Relaxed structures: WMo2S6

A uniaxial stress strained WMo2S6 along [11-20]. Positive strain is tensile. The atoms and the rest of the lattice relaxed, so that the only stress is the imposed one.

WMo2S6 (P3m1), relaxed in PBE+D3(BJ) (VASP):
{"group": "P3m1", "cell": {"a": 3.154, "c": 18.011}, "sites": [["Mo", "1b", "1/3", "2/3", 0.6665], ["Mo", "1c", "2/3", "1/3", 0.3341], ["S", "1a", 0, 0, 0.5797], ["S", "1a", 0, 0, 0.7532], ["S", "1b", "1/3", "2/3", 0.2473], ["S", "1b", "1/3", "2/3", 0.4208], ["S", "1c", "2/3", "1/3", 0.0875], ["S", "1c", "2/3", "1/3", 0.9127], ["W", "1a", 0, 0, 0.0001]]}

WMo2S6 (P3m1), -2% uniaxial strain along [11-20], relaxed in PBE+D3(BJ) (VASP):
{"group": "Cm", "cell": {"a": 5.487, "b": 3.091, "c": 18.083, "beta": 90.3}, "sites": [["Mo", "2a", 0.1676, 0.5, 0.6665], ["Mo", "2a", 0.3342, 0, 0.3341], ["S", "2a", 0.001, 0, 0.7533], ["S", "2a", 0.1646, 0.5, 0.2472], ["S", "2a", 0.1675, 0.5, 0.4209], ["S", "2a", 0.3315, 0, 0.9125], ["S", "2a", 0.3345, 0, 0.0876], ["S", "2a", 0.498, 0.5, 0.5796], ["W", "2a", 0.0012, 0, 0.0001]]}

WMo2S6 (P3m1), -1% uniaxial strain along [11-20], relaxed in PBE+D3(BJ) (VASP):
{"group": "Cm", "cell": {"a": 5.475, "b": 3.122, "c": 18.047, "beta": 90.15}, "sites": [["Mo", "2a", 0.1672, 0.5, 0.6665], ["Mo", "2a", 0.3337, 0, 0.3341], ["S", "2a", 0.0005, 0, 0.7533], ["S", "2a", 0.1656, 0.5, 0.2473], ["S", "2a", 0.1671, 0.5, 0.4209], ["S", "2a", 0.3324, 0, 0.9126], ["S", "2a", 0.3339, 0, 0.0875], ["S", "2a", 0.499, 0.5, 0.5797], ["W", "2a", 0.0006, 0, 0.0001]]}

WMo2S6 (P3m1), +1% uniaxial strain along [11-20], relaxed in PBE+D3(BJ) (VASP):
{"group": "Cm", "cell": {"a": 5.45, "b": 3.185, "c": 17.974, "beta": 90.16}, "sites": [["Mo", "2a", 0.1671, 0.5, 0.3341], ["Mo", "2a", 0.3339, 0, 0.6665], ["S", "2a", 0.0006, 0, 0.7531], ["S", "2a", 0.1657, 0.5, 0.9128], ["S", "2a", 0.1673, 0.5, 0.0874], ["S", "2a", 0.3322, 0, 0.2474], ["S", "2a", 0.3338, 0, 0.4208], ["S", "2a", 0.499, 0.5, 0.5797], ["W", "2a", 0.0006, 0, 0.0001]]}

WMo2S6 (P3m1), +2% uniaxial strain along [11-20], relaxed in PBE+D3(BJ) (VASP):
{"group": "Cm", "cell": {"a": 5.437, "b": 3.217, "c": 17.937, "beta": 90.37}, "sites": [["Mo", "2a", 0.1674, 0.5, 0.3341], ["Mo", "2a", 0.3344, 0, 0.6665], ["S", "2a", 0.0014, 0, 0.7531], ["S", "2a", 0.1645, 0.5, 0.9128], ["S", "2a", 0.1682, 0.5, 0.0874], ["S", "2a", 0.3307, 0, 0.2475], ["S", "2a", 0.3344, 0, 0.4207], ["S", "2a", 0.4978, 0.5, 0.5798], ["W", "2a", 0.0012, 0, 0.0001]]}

WMo2S6 (P3m1), +2% uniaxial strain along [11-20], other dimensions held, relaxed in PBE+D3(BJ) (VASP):
{"group": "Cm", "cell": {"a": 5.462, "b": 3.217, "c": 18.011, "beta": 90.0}, "sites": [["Mo", "2a", 0.1674, 0.5, 0.3341], ["Mo", "2a", 0.3342, 0, 0.6665], ["S", "2a", 0.1662, 0.5, 0.9133], ["S", "2a", 0.1663, 0.5, 0.0869], ["S", "2a", 0.3327, 0, 0.2479], ["S", "2a", 0.3329, 0, 0.4203], ["S", "2a", 0.4996, 0.5, 0.5802], ["S", "2a", 0.4998, 0.5, 0.7526], ["W", "2a", 0.0008, 0, 0.0001]]}
